Crystal record: TiTaO4 (I-4m2)

This crystal was built from TiVO4 (C2; itself made from TiO2 by substitution) by replacing V by Ta.

The geometry is from PBEsol (VASP, 520 eV cutoff) under symmetry constraints. Values from the machine-learned potential CHGNet 0.3.0 follow a separate relaxation.

Computing times, on virtual CPUs of a shared server
Method | k-points | One run
PBEsol (VASP) | 11×11×11 | 2.8 min on 2 CPUs
CHGNet 0.3.0 | n/a | under 1 s on 1 CPU
One run is the wall time to compute the 6-atom cell from scratch, at fixed geometry with those k-points, plus any analysis of its bands, orbitals and charges, which differs between methods.

PBEsol often misses the gap of magnetic compounds like this one. The density of states is a broadened average over interpolated bands, and can be 20% or more from the value at the Fermi level itself. Bulk TiTaO4 was computed with parallel spins. At its relaxed geometry under PBEsol, the lower of two antiparallel starts ends within 15 meV per magnetic atom, so the true order is left open.

The crystal is tetragonal (I-4m2). Its primitive cell in extended XYZ format, in Å:
6
Lattice="-2.7675 0 -2.7675 -2.7675 0 2.7675 2.7675 4.7868 0" pbc="T T T"
O 0 2.048 -0.692
O -4.151 0.392 0.692
O -2.768 2.739 -0.692
O 1.384 4.395 0.692
Ti -2.768 0 2.076
Ta -1.384 2.393 -2.076

Formation energy (eV/atom): PBEsol gives −2.936
Spin moment per atom (μB): PBEsol gives 0.11
Volume per atom (Å³): PBEsol gives 12.22, CHGNet 0.3.0 gives 12.53
Bulk modulus (GPa): CHGNet 0.3.0 gives 116
Density of states at E_F (states/eV per atom): PBEsol gives 0.63

It has no band gap in PBEsol, and the states at the Fermi level are mainly Ti d.

A sample of this composition has been made, with a cell that fits P42/mnm (quoted by Hiroi, 2015).

At 0 K, CHGNet 0.3.0 finds no imaginary vibration in a supercell of 48 atoms.